Computed properties of Ta7Si (I4/mmm)

Ta7Si was derived from V7Ge (I4/mmm) by replacing V by Ta, then replacing Ge by Si.

How was it computed?
r2SCAN: meta-GGA DFT (VASP), gave the structure
PBEsol: plane-wave DFT (GPAW), relaxed for itself
MACE-MPA-0: machine-learned potential, relaxed for itself

Computing times, on virtual CPUs of a shared Intel Xeon server
Method | k-points | One run
r2SCAN (VASP) | 9×9×9 | not given
r2SCAN (GPAW) | 9×9×9 | 7.9 min on 8 CPUs
PBEsol (GPAW) | 9×9×9 | 4.7 min on 8 CPUs
MACE-MPA-0 | n/a | under 1 s on 1 CPU
One run is the wall time to compute the 8-atom cell from scratch, at fixed geometry with those k-points, plus any analysis of its bands, orbitals and charges, which differs between methods.

The density of states is a broadened average over interpolated bands, and can be 20% or more from the value at the Fermi level itself.

What does the calculation predict?
Property | Method and value
Formation energy (eV/atom) | r2SCAN gives −0.045, PBEsol gives −0.052, MACE-MPA-0 gives −0.043
Volume per atom (Å³) | r2SCAN gives 17.55, PBEsol gives 17.19, MACE-MPA-0 gives 17.36
Bulk modulus (GPa) | MACE-MPA-0 gives 206
Density of states at E_F (states/eV per atom) | r2SCAN gives 0.96, PBEsol gives 1.02

It has no band gap in r2SCAN, and the states at the Fermi level are mainly Ta d.

What is known of its stability?
At 0 K, MACE-MPA-0 finds no imaginary vibration in a supercell of 64 atoms.

Where are the atoms?
data_Ta7Si
_symmetry_space_group_name_H-M 'I4/mmm'
_symmetry_Int_Tables_number 139
_cell_length_a 4.64
_cell_length_b 4.64
_cell_length_c 13.043
_cell_angle_alpha 90
_cell_angle_beta 90
_cell_angle_gamma 90
loop_
_atom_site_label
_atom_site_fract_x
_atom_site_fract_y
_atom_site_fract_z
Ta1 0 0 0
Ta2 0 0 0.2487
Ta3 0 0.5 0.1247
Si1 0 0 0.5